Relaxed structures: HfZrCSi

The outermost plane of Si on both faces of a (110) film of HfZrCSi was replaced by Al, Ti or Ge. The film has 20 atoms in its cell. They relaxed, at the in-plane lattice that an earlier step gave it.

A (110) film of HfZrCSi, about 12 Å thick (on the ordered crystal's own axes), relaxed in PBEsol:
20
Lattice="5.0238 0 0 0 4.9915 0 0 0 22.984" pbc="T T F"
Si 0 0 6.016
Hf 0 2.496 6.516
C 2.512 2.496 6.735
Zr 2.512 0 6.816
Hf 0 0 8.953
C 2.512 0 9.031
Si 0 2.496 8.994
Zr 2.512 2.496 9.067
Si 0 0 11.492
Zr 2.512 0 11.492
Hf 0 2.496 11.492
C 2.512 2.496 11.492
Zr 2.512 2.496 13.917
Hf 0 0 14.031
C 2.512 0 13.952
Si 0 2.496 13.99
Zr 2.512 0 16.168
C 2.512 2.496 16.249
Hf 0 2.496 16.468
Si 0 0 16.968

A (110) film of HfZrCSi, about 12 Å thick (on the ordered crystal's own axes), with Al for the outermost Si, relaxed in PBEsol:
20
Lattice="5.0238 0 0 0 4.9915 0 0 0 23.9528" pbc="T T F"
Al 0 0 6.041
Hf 0 2.496 6.991
C 2.512 2.496 7.215
Zr 2.512 0 7.331
Hf 0 0 9.45
C 2.512 0 9.527
Si 0 2.496 9.469
Zr 2.512 2.496 9.558
Si 0 0 11.976
Zr 2.512 0 11.976
Hf 0 2.496 11.976
C 2.512 2.496 11.976
C 2.512 0 14.426
Zr 2.512 2.496 14.395
Hf 0 0 14.503
Si 0 2.496 14.484
Zr 2.512 0 16.622
C 2.512 2.496 16.738
Hf 0 2.496 16.962
Al 0 0 17.912

A (110) film of HfZrCSi, about 12 Å thick (on the ordered crystal's own axes), with Ti for the outermost Si, spin-polarized, relaxed in PBEsol:
20
Lattice="5.0238 0 0 0 4.9915 0 0 0 23.9528" pbc="T T F"
Ti 0 0 5.964
Hf 0 2.496 7.015
C 2.512 2.496 7.092
Zr 2.512 0 7.359
Hf 0 0 9.413
C 2.512 0 9.537
Si 0 2.496 9.474
Zr 2.512 2.496 9.614
Si 0 0 11.976
Zr 2.512 0 11.976
Hf 0 2.496 11.976
C 2.512 2.496 11.976
Zr 2.512 2.496 14.338
C 2.512 0 14.415
Hf 0 0 14.54
Si 0 2.496 14.479
Zr 2.512 0 16.594
Hf 0 2.496 16.938
C 2.512 2.496 16.861
Ti 0 0 17.989

A (110) film of HfZrCSi, about 12 Å thick (on the ordered crystal's own axes), with Ge for the outermost Si, relaxed in PBEsol:
20
Lattice="5.0238 0 0 0 4.9915 0 0 0 23.9528" pbc="T T F"
Ge 0 0 6.393
Hf 0 2.496 7
C 2.512 2.496 7.229
Zr 2.512 0 7.3
Hf 0 0 9.443
C 2.512 0 9.515
Si 0 2.496 9.478
Zr 2.512 2.496 9.546
Si 0 0 11.976
Zr 2.512 0 11.976
Hf 0 2.496 11.976
C 2.512 2.496 11.976
C 2.512 0 14.437
Zr 2.512 2.496 14.407
Hf 0 0 14.51
Si 0 2.496 14.475
Zr 2.512 0 16.653
C 2.512 2.496 16.723
Hf 0 2.496 16.953
Ge 0 0 17.56
